Relaxed structures: AgGaS2

In AgGaS2, one Ag atom in 8 was replaced by Ni or Bi. All runs used one cell of 32 atoms, in which the atoms and the lattice relaxed.

Ni substituting for Ag in AgGaS2 (I-42d), 1 in 8, spin-polarized, relaxed in HSE06:
{"group": "I-4", "cell": {"a": 8.099, "c": 20.844}, "sites": [["Ag", "2a", 0, 0, 0], ["Ag", "2b", 0, 0, 0.5], ["Ag", "2d", 0, 0.5, 0.75], ["Ag", "8g", 0.2404, 0.7486, 0.3731], ["Ga", "4e", 0, 0, 0.2487], ["Ga", "4f", 0, 0.5, 0.5026], ["Ga", "8g", 0.2464, 0.7465, 0.1267], ["Ni", "2c", 0, 0.5, 0.25], ["S", "8g", 0.0181, 0.2305, 0.8136], ["S", "8g", 0.0194, 0.7282, 0.0617], ["S", "8g", 0.0204, 0.733, 0.5649], ["S", "8g", 0.0221, 0.2438, 0.3055]]}

Ni substituting for Ag in AgGaS2 (I-42d), 1 in 8, spin-polarized, relaxed in PBEsol:
{"group": "I-4", "cell": {"a": 7.931, "c": 20.85}, "sites": [["Ag", "2a", 0, 0, 0], ["Ag", "2b", 0, 0, 0.5], ["Ag", "2d", 0, 0.5, 0.75], ["Ag", "8g", 0.2372, 0.7485, 0.3729], ["Ga", "4e", 0, 0, 0.2491], ["Ga", "4f", 0, 0.5, 0.5034], ["Ga", "8g", 0.2448, 0.7456, 0.1273], ["Ni", "2c", 0, 0.5, 0.25], ["S", "8g", 0.0127, 0.2345, 0.8138], ["S", "8g", 0.0147, 0.732, 0.0614], ["S", "8g", 0.0165, 0.7384, 0.5656], ["S", "8g", 0.0176, 0.2537, 0.3038]]}

Ni substituting for Ag in AgGaS2 (I-42d), 1 in 8, spin-polarized, relaxed in r2SCAN:
{"group": "I-4", "cell": {"a": 8.067, "c": 20.714}, "sites": [["Ag", "2a", 0, 0, 0], ["Ag", "2b", 0, 0, 0.5], ["Ag", "2d", 0, 0.5, 0.75], ["Ag", "8g", 0.2383, 0.7485, 0.3731], ["Ga", "4e", 0, 0, 0.2487], ["Ga", "4f", 0, 0.5, 0.5032], ["Ga", "8g", 0.2453, 0.7461, 0.127], ["Ni", "2c", 0, 0.5, 0.25], ["S", "8g", 0.0167, 0.2311, 0.8139], ["S", "8g", 0.0185, 0.7286, 0.0614], ["S", "8g", 0.02, 0.7344, 0.5654], ["S", "8g", 0.0215, 0.2481, 0.3043]]}

Bi substituting for Ag in AgGaS2 (I-42d), 1 in 8, relaxed in HSE06 (doubtful: the cells may differ in a second way, such as a distortion that only some of them made, so their differences needn't come from the stated change):
32
Lattice="-5.8089 -5.7704 0.01 -5.9477 5.9095 0.0429 -0.0198 5.8085 -10.365" pbc="T T T"
Ag -0.067 5.767 -10.322
Ag -6.386 5.67 -10.217
S -3.747 4.792 -9.449
S -7.469 1.656 -8.972
S -10.029 4.444 -9.045
S -7.687 7.437 -8.921
Bi -6.028 3.778 -8.073
Ga -2.792 5.837 -7.683
Ga -8.947 5.947 -7.682
Ag -5.876 8.83 -7.702
S -4.49 1.182 -6.481
S -4.477 6.944 -6.512
S -1.483 4.518 -6.384
S -7.627 4.778 -6.186
Ag -3.016 2.778 -5.175
Ga -5.809 -0.034 -5.107
Ag -8.933 2.789 -5.022
Ga -5.89 5.834 -5.049
S -1.17 1.415 -3.869
S -7.039 1.47 -3.856
S -4.621 4.367 -3.859
S -4.567 -1.467 -3.816
Ag -8.909 0.273 -2.57
Ga -5.83 -2.874 -2.54
Ag -2.945 0.107 -2.506
Ga -5.825 2.917 -2.539
S -7.502 -1.711 -1.498
S -7.303 4.183 -1.347
S -4.521 1.64 -1.159
S -10.331 1.859 -1.143
Ga -3 2.921 -0.001
Ga -8.735 3.047 0.033

Bi substituting for Ag in AgGaS2 (I-42d), 1 in 8, relaxed in PBEsol (doubtful: the cells may differ in a second way, such as a distortion that only some of them made, so their differences needn't come from the stated change):
32
Lattice="-5.6685 -5.6403 0.0514 -5.7973 5.769 0.0581 0.0329 5.6988 -10.4261" pbc="T T T"
Ag -0.04 5.687 -10.368
Ga -2.865 8.543 -10.393
Ag -6.094 5.618 -10.283
S -3.595 4.773 -9.56
S -9.798 4.353 -9.063
S -7.136 1.651 -8.943
S -7.394 7.274 -8.936
Bi -5.78 3.826 -8.039
Ga -2.646 5.699 -7.716
Ga -8.71 5.834 -7.691
Ag -5.669 8.671 -7.703
S -4.386 6.779 -6.583
S -4.44 1.234 -6.548
S -1.435 4.317 -6.39
S -7.509 4.618 -6.138
Ag -2.969 2.669 -5.172
Ga -5.634 -0.055 -5.112
Ga -5.749 5.679 -5.056
Ag -8.758 2.649 -5.019
S -6.883 1.436 -3.861
S -1.187 1.406 -3.893
S -4.42 4.27 -3.861
S -4.367 -1.443 -3.8
Ga -5.677 -2.795 -2.508
Ag -2.835 0.124 -2.509
Ag -8.653 0.288 -2.547
Ga -5.653 2.86 -2.536
S -7.297 -1.603 -1.42
S -7.11 4.134 -1.335
S -4.391 1.543 -1.153
S -10.07 1.741 -1.112
Ga -8.503 2.959 0.056

Bi substituting for Ag in AgGaS2 (I-42d), 1 in 8, relaxed in r2SCAN (doubtful: the cells may differ in a second way, such as a distortion that only some of them made, so their differences needn't come from the stated change):
32
Lattice="-5.7873 -5.7445 0.0095 -5.9522 5.9098 0.0723 -0.0071 5.7691 -10.2383" pbc="T T T"
Ag -0.104 5.712 -10.185
Ag -6.377 5.648 -10.093
S -3.707 4.774 -9.361
S -9.994 4.439 -8.934
S -7.403 1.66 -8.837
S -7.642 7.417 -8.775
Bi -5.97 3.807 -7.934
Ga -2.768 5.806 -7.581
Ga -8.924 5.933 -7.559
Ag -5.858 8.852 -7.571
S -4.489 6.905 -6.451
S -4.49 1.171 -6.43
S -1.492 4.462 -6.279
S -7.642 4.747 -6.053
Ag -3.035 2.717 -5.069
Ga -5.786 -0.05 -5.042
Ga -5.885 5.808 -4.964
Ag -8.966 2.742 -4.922
S -4.521 -1.461 -3.757
S -1.149 1.408 -3.829
S -7.012 1.473 -3.815
S -4.584 4.364 -3.787
Ga -5.802 -2.855 -2.492
Ag -2.934 0.159 -2.477
Ag -8.892 0.351 -2.524
Ga -5.807 2.918 -2.493
S -7.495 -1.689 -1.502
S -7.304 4.183 -1.338
S -4.525 1.627 -1.115
S -10.329 1.859 -1.072
Ga -2.992 2.918 0.012
Ga -8.716 3.054 0.063
